Crystal record: NiCuAl2 (P3m1)

The starting structure is that of Cu (P6_3/mmc), with 1/2 of the Cu replaced by Al and 1/4 of the Cu replaced by Ni in one ordered arrangement.

PBEsol: plane-wave DFT (VASP), gave the structure
SevenNet-0: machine-learned potential, relaxed for itself

Computing times, on virtual CPUs of a shared server
Method | k-points | One run
PBEsol (VASP) | 15×15×4 | not given
SCAN (GPAW) | 15×15×4 | 84 s on 4 CPUs
SevenNet-0 | n/a | under 1 s on 1 CPU
One run is the wall time to compute the 4-atom cell from scratch, at fixed geometry with those k-points, plus any analysis of its bands, orbitals and charges, which differs between methods.

The properties listed below are for a state with no moment on Ni. The plasma energy is the unscreened one, from the bands' slopes on the Fermi surface, which was sampled on a fine grid of its own, and not on the k-mesh. It is not the plasmon's energy, which is shifted by transitions between bands. Among metals that have been measured, Drude fits to optical data mostly come within 10% of such values for simple and noble metals. They are up to about 40% lower for transition metals and their compounds, and lower still for strongly correlated ones. The mean over directions is a root mean square. The product ρλ of resistivity and mean free path follows from the Fermi surface alone, which was sampled on a fine grid of its own, and not on the k-mesh. It assumes one mean free path λ for all electrons, and gives neither ρ nor λ by itself. The smaller it is, the less resistivity a thin film's or wire's surfaces add. As a guide to real films it is rough: among metals that have been measured, fits to resistivity against thickness match it for some, and are larger for most, at times tenfold. The mean over directions is a harmonic one.

The crystal is trigonal (P3m1). Its primitive cell in extended XYZ format, in Å:
4
Lattice="2.7419 0 0 -1.3709 2.3745 0 0 0 8.0492" pbc="T T T"
Al 0 0 3.914
Al 1.371 0.792 6.239
Ni 0 0 8.039
Cu 0 1.583 1.931

Method | Formation energy (eV/atom) | Volume per atom (Å³) | Drude plasma energy (mean over directions), in eV | Resistivity times mean free path, ρλ (mean over directions), in 10⁻¹⁶ Ω m²
PBEsol | −0.103 | 13.10 | 6.16 | 9.50
SevenNet-0 | −0.132 | 13.53 | n/a | n/a

It has no band gap in PBEsol, and the states at the Fermi level are mainly Ni d.

At 0 K, PBEsol finds no imaginary vibration at the zone centre.